Relaxed structures: LuScNi2Sb2

One point defect at a time was put into LuScNi2Sb2: Ni vacancy (next to 3 Lu, 4 Sb and 1 Sc); Lu vacancy; Sc-on-Lu antisite. The perfect cell has 24 atoms. Its lattice was held, and the atoms relaxed.

LuScNi2Sb2 (R3m), relaxed in r2SCAN (VASP):
{"group": "R3m", "cell": {"a": 4.355, "c": 21.365}, "sites": [["Lu", "3a", 0, 0, 0.7501], ["Ni", "3a", 0, 0, 0.1271], ["Ni", "3a", 0, 0, 0.6234], ["Sb", "3a", 0, 0, 0.5015], ["Sb", "3a", 0, 0, 0.9982], ["Sc", "3a", 0, 0, 0.2497]]}

A neutral Ni vacancy (next to 3 Lu, 4 Sb and 1 Sc) in LuScNi2Sb2 (R3m), 24-atom cell, relaxed in r2SCAN (VASP):
{"group": "R3m", "cell": {"a": 8.71, "c": 21.365}, "sites": [["Lu", "3a", 0, 0, 0.2507], ["Lu", "9b", 0.1756, 0.3512, 0.5812], ["Ni", "3a", 0, 0, 0.3769], ["Ni", "9b", 0.0037, 0.5018, 0.3757], ["Ni", "9b", 0.1683, 0.3367, 0.2074], ["Sb", "3a", 0, 0, 0.0055], ["Sb", "3a", 0, 0, 0.5005], ["Sb", "9b", 0.1686, 0.3373, 0.3342], ["Sb", "9b", 0.1696, 0.3392, 0.8308], ["Sc", "3a", 0, 0, 0.7549], ["Sc", "9b", 0.1684, 0.3367, 0.0835]]}

A neutral Ni vacancy (next to 3 Lu, 4 Sb and 1 Sc) in LuScNi2Sb2 (R3m), 24-atom cell, relaxed in PBEsol (VASP):
{"group": "R3m", "cell": {"a": 8.639, "c": 21.195}, "sites": [["Lu", "3a", 0, 0, 0.2491], ["Lu", "9b", 0.0189, 0.5094, 0.2521], ["Ni", "3a", 0, 0, 0.1232], ["Ni", "9b", 0.0031, 0.5015, 0.6259], ["Ni", "9b", 0.1683, 0.3367, 0.4577], ["Sb", "3a", 0, 0, 0.4943], ["Sb", "3a", 0, 0, 0.9995], ["Sb", "9b", 0.0041, 0.502, 0.4992], ["Sb", "9b", 0.0061, 0.503, 0.0026], ["Sc", "3a", 0, 0, 0.7447], ["Sc", "9b", 0.0037, 0.5018, 0.7499]]}

A neutral Lu vacancy in LuScNi2Sb2 (R3m), 24-atom cell, relaxed in r2SCAN (VASP):
{"group": "R3m", "cell": {"a": 8.71, "c": 21.365}, "sites": [["Lu", "9b", 0.1671, 0.3342, 0.5838], ["Ni", "3a", 0, 0, 0.3775], ["Ni", "3a", 0, 0, 0.8721], ["Ni", "9b", 0.0011, 0.5005, 0.3769], ["Ni", "9b", 0.0039, 0.502, 0.8732], ["Sb", "3a", 0, 0, 0.0019], ["Sb", "3a", 0, 0, 0.4983], ["Sb", "9b", 0.0074, 0.5037, 0.0002], ["Sb", "9b", 0.1694, 0.3389, 0.833], ["Sc", "3a", 0, 0, 0.7497], ["Sc", "9b", 0.0018, 0.5009, 0.7497]]}

A neutral Lu vacancy in LuScNi2Sb2 (R3m), 24-atom cell, relaxed in PBEsol (VASP):
{"group": "R3m", "cell": {"a": 8.639, "c": 21.195}, "sites": [["Lu", "9b", 0.0006, 0.5003, 0.7495], ["Ni", "3a", 0, 0, 0.1278], ["Ni", "3a", 0, 0, 0.6228], ["Ni", "9b", 0.1673, 0.3346, 0.9566], ["Ni", "9b", 0.1686, 0.3372, 0.4599], ["Sb", "3a", 0, 0, 0.5016], ["Sb", "3a", 0, 0, 0.9981], ["Sb", "9b", 0.0063, 0.5031, 0.5002], ["Sb", "9b", 0.1706, 0.3413, 0.3332], ["Sc", "3a", 0, 0, 0.2503], ["Sc", "9b", 0.1674, 0.3348, 0.5836]]}

A neutral Sc-on-Lu antisite in LuScNi2Sb2 (R3m), 24-atom cell, relaxed in r2SCAN (VASP):
{"group": "R3m", "cell": {"a": 8.71, "c": 21.365}, "sites": [["Lu", "9b", 0.1667, 0.3334, 0.5833], ["Ni", "3a", 0, 0, 0.375], ["Ni", "3a", 0, 0, 0.8728], ["Ni", "9b", 0.005, 0.5025, 0.8737], ["Ni", "9b", 0.1667, 0.3334, 0.71], ["Sb", "3a", 0, 0, 0.0017], ["Sb", "3a", 0, 0, 0.4983], ["Sb", "9b", 0.0023, 0.5012, 0.0012], ["Sb", "9b", 0.1677, 0.3354, 0.8323], ["Sc", "3a", 0, 0, 0.2497], ["Sc", "3a", 0, 0, 0.7502], ["Sc", "9b", 0.0005, 0.5003, 0.7503]]}

A neutral Sc-on-Lu antisite in LuScNi2Sb2 (R3m), 24-atom cell, relaxed in PBEsol (VASP):
{"group": "R3m", "cell": {"a": 8.639, "c": 21.195}, "sites": [["Lu", "9b", 0.0001, 0.5, 0.75], ["Ni", "3a", 0, 0, 0.1271], ["Ni", "3a", 0, 0, 0.625], ["Ni", "9b", 0.1667, 0.3334, 0.9568], ["Ni", "9b", 0.169, 0.3381, 0.4595], ["Sb", "3a", 0, 0, 0.5017], ["Sb", "3a", 0, 0, 0.9983], ["Sb", "9b", 0.0021, 0.501, 0.5011], ["Sb", "9b", 0.1678, 0.3356, 0.3322], ["Sc", "3a", 0, 0, 0.2498], ["Sc", "3a", 0, 0, 0.7502], ["Sc", "9b", 0.1669, 0.3337, 0.5831]]}
